Relaxed structures: MoRu2Ni2

In MoRu2Ni2, a fraction x of the Mo atoms was replaced by W. Every composition used one cell of 10 atoms with 2 of these sites, and the atoms and the lattice relaxed.

MoRu2Ni2 (Fmm2), relaxed in r2SCAN (our DFT code):
{"group": "Fmm2", "cell": {"a": 3.717, "b": 3.718, "c": 18.44}, "sites": [["Mo", "4a", 0, 0, 0.5973], ["Ni", "4a", 0, 0, 0.803], ["Ni", "4a", 0, 0, 0.9955], ["Ru", "4a", 0, 0, 0.2061], ["Ru", "4a", 0, 0, 0.398]]}

MoRu2Ni2 (Fmm2), relaxed in PBEsol (our DFT code):
{"group": "Fmm2", "cell": {"a": 3.7, "b": 3.701, "c": 18.382}, "sites": [["Mo", "4a", 0, 0, 0.5974], ["Ni", "4a", 0, 0, 0.8029], ["Ni", "4a", 0, 0, 0.9957], ["Ru", "4a", 0, 0, 0.2057], ["Ru", "4a", 0, 0, 0.3982]]}

MoRu2Ni2 (started in Fmm2), relaxed in SOGGA11 (VASP):
{"group": "I4mm", "cell": {"a": 2.648, "c": 18.905}, "sites": [["Mo", "2a", 0, 0, 0.3996], ["Ni", "2a", 0, 0, 0.0033], ["Ni", "2a", 0, 0, 0.1975], ["Ru", "2a", 0, 0, 0.6017], ["Ru", "2a", 0, 0, 0.7978]]}

MoRu2Ni2 (started in Fmm2), relaxed in HSE06 (our DFT code):
{"group": "I4mm", "cell": {"a": 2.617, "c": 18.346}, "sites": [["Mo", "2a", 0, 0, 0.5978], ["Ni", "2a", 0, 0, 0.8031], ["Ni", "2a", 0, 0, 0.9959], ["Ru", "2a", 0, 0, 0.2056], ["Ru", "2a", 0, 0, 0.3976]]}

MoRu2Ni2 (started in Fmm2), relaxed in optB88-vdW (SIESTA):
{"group": "I4mm", "cell": {"a": 2.658, "c": 18.551}, "sites": [["Mo", "2a", 0, 0, 0.4028], ["Ni", "2a", 0, 0, 0.0037], ["Ni", "2a", 0, 0, 0.1971], ["Ru", "2a", 0, 0, 0.6017], ["Ru", "2a", 0, 0, 0.7947]]}

MoWRu4Ni4 (Amm2), relaxed in PBEsol (our DFT code):
{"group": "Amm2", "cell": {"a": 3.714, "b": 3.715, "c": 18.317}, "sites": [["Mo", "2a", 0, 0, 0.5969], ["Ni", "2a", 0, 0, 0.803], ["Ni", "2a", 0, 0, 0.9959], ["Ni", "2b", 0.5, 0, 0.3031], ["Ni", "2b", 0.5, 0, 0.4959], ["Ru", "2a", 0, 0, 0.2059], ["Ru", "2a", 0, 0, 0.3981], ["Ru", "2b", 0.5, 0, 0.7059], ["Ru", "2b", 0.5, 0, 0.8979], ["W", "2b", 0.5, 0, 0.0975]]}

MoWRu4Ni4 (Amm2), relaxed in SOGGA11 (VASP):
{"group": "Amm2", "cell": {"a": 3.769, "b": 3.769, "c": 18.788}, "sites": [["Mo", "2a", 0, 0, 0.5994], ["Ni", "2a", 0, 0, 0.8026], ["Ni", "2a", 0, 0, 0.9969], ["Ni", "2b", 0.5, 0, 0.3029], ["Ni", "2b", 0.5, 0, 0.4969], ["Ru", "2a", 0, 0, 0.2022], ["Ru", "2a", 0, 0, 0.3981], ["Ru", "2b", 0.5, 0, 0.7021], ["Ru", "2b", 0.5, 0, 0.898], ["W", "2b", 0.5, 0, 0.1011]]}

MoWRu4Ni4 (Amm2), relaxed in HSE06 (our DFT code):
{"group": "Amm2", "cell": {"a": 3.725, "b": 3.724, "c": 18.204}, "sites": [["Mo", "2a", 0, 0, 0.4031], ["Ni", "2a", 0, 0, 0.0037], ["Ni", "2a", 0, 0, 0.1969], ["Ni", "2b", 0.5, 0, 0.5037], ["Ni", "2b", 0.5, 0, 0.6967], ["Ru", "2a", 0, 0, 0.6028], ["Ru", "2a", 0, 0, 0.7942], ["Ru", "2b", 0.5, 0, 0.1028], ["Ru", "2b", 0.5, 0, 0.2946], ["W", "2b", 0.5, 0, 0.9015]]}

MoWRu4Ni4 (Amm2), relaxed in optB88-vdW (SIESTA):
{"group": "Amm2", "cell": {"a": 3.773, "b": 3.773, "c": 18.479}, "sites": [["Mo", "2a", 0, 0, 0.4035], ["Ni", "2a", 0, 0, 0.0034], ["Ni", "2a", 0, 0, 0.197], ["Ni", "2b", 0.5, 0, 0.5034], ["Ni", "2b", 0.5, 0, 0.6969], ["Ru", "2a", 0, 0, 0.6019], ["Ru", "2a", 0, 0, 0.7946], ["Ru", "2b", 0.5, 0, 0.102], ["Ru", "2b", 0.5, 0, 0.2946], ["W", "2b", 0.5, 0, 0.9026]]}

WRu2Ni2 (Fmm2), relaxed in r2SCAN (our DFT code):
{"group": "Fmm2", "cell": {"a": 3.751, "b": 3.753, "c": 18.233}, "sites": [["Ni", "4a", 0, 0, 0.8032], ["Ni", "4a", 0, 0, 0.9962], ["Ru", "4a", 0, 0, 0.2061], ["Ru", "4a", 0, 0, 0.3976], ["W", "4a", 0, 0, 0.597]]}

WRu2Ni2 (Fmm2), relaxed in PBEsol (our DFT code):
{"group": "Fmm2", "cell": {"a": 3.732, "b": 3.734, "c": 18.217}, "sites": [["Ni", "4a", 0, 0, 0.8031], ["Ni", "4a", 0, 0, 0.9961], ["Ru", "4a", 0, 0, 0.2059], ["Ru", "4a", 0, 0, 0.3978], ["W", "4a", 0, 0, 0.597]]}

WRu2Ni2 (started in Fmm2), relaxed in HSE06 (our DFT code):
{"group": "I4mm", "cell": {"a": 2.66, "c": 17.956}, "sites": [["Ni", "2a", 0, 0, 0.0035], ["Ni", "2a", 0, 0, 0.1967], ["Ru", "2a", 0, 0, 0.6032], ["Ru", "2a", 0, 0, 0.7947], ["W", "2a", 0, 0, 0.4018]]}

WRu2Ni2 (started in Fmm2), relaxed in optB88-vdW (SIESTA):
{"group": "I4mm", "cell": {"a": 2.679, "c": 18.395}, "sites": [["Ni", "2a", 0, 0, 0.0031], ["Ni", "2a", 0, 0, 0.1969], ["Ru", "2a", 0, 0, 0.6022], ["Ru", "2a", 0, 0, 0.7946], ["W", "2a", 0, 0, 0.4032]]}
